Tetragonal BaPdCuGa2 from first principles

The starting structure is a calculated one from the Open Quantum Materials Database.

r2SCAN: meta-GGA DFT (our DFT code), gave the structure
HSE06: hybrid DFT (our DFT code), at the r2SCAN geometry
PBEsol: plane-wave DFT (our DFT code), relaxed for itself
PET-OMat-S: machine-learned potential, relaxed for itself

Computing times, on virtual CPUs of a shared AMD EPYC server
Method | k-points | One run
r2SCAN (our DFT code) | 7×7×3 | 77 s on 1 CPU
r2SCAN (VASP) | 7×7×3 | not given
PBEsol (our DFT code) | 7×7×3 | 26 s on 1 CPU
v2-sregTM (VASP) | 7×7×3 | not given
r2SCAN+SOC (our DFT code) | 7×7×3 | 64 s on 2 CPUs
HSE06 (our DFT code) | 7×7×3 | 71 s on 6 CPUs
PET-OMat-S | n/a | under 1 s on 1 CPU
One run is the wall time to compute the 10-atom cell from scratch, at fixed geometry with those k-points, plus any analysis of its bands, orbitals and charges, which differs between methods.

HSE06 tends to make a metal's bands too wide and its moments too large, so a GGA is often nearer to measurement. The density of states is a broadened average over interpolated bands, and can be 20% or more from the value at the Fermi level itself.

The crystal is tetragonal (P4/nmm). Its primitive cell in fractional coordinates:
a, b, c = 4.368, 4.368, 11.117 Å; α, β, γ = 90°, 90°, 90°
Cu 0.5 0 0.6121
Cu 0 0.5 0.3879
Ga 0 0 0.5
Ga 0.5 0.5 0.5
Ga 0.5 0 0.8866
Ga 0 0.5 0.1134
Pd 0 0 0
Pd 0.5 0.5 0
Ba 0.5 0 0.2538
Ba 0 0.5 0.7462

Formation energy (eV/atom): r2SCAN gives −0.477, PBEsol gives −0.456, PET-OMat-S gives −0.437
Volume per atom (Å³): r2SCAN gives 21.21, PBEsol gives 20.12, PET-OMat-S gives 21.61
Bulk modulus (GPa): PBEsol gives 60, PET-OMat-S gives 46
Density of states at E_F (states/eV per atom): r2SCAN gives 0.45, HSE06 gives 0.38, PBEsol gives 0.53
Highest phonon at Γ (cm⁻¹): PBEsol gives 202, PET-OMat-S gives 183

It has no band gap in r2SCAN. It has none in HSE06 either.

At 0 K, PBEsol finds no imaginary vibration at the zone centre.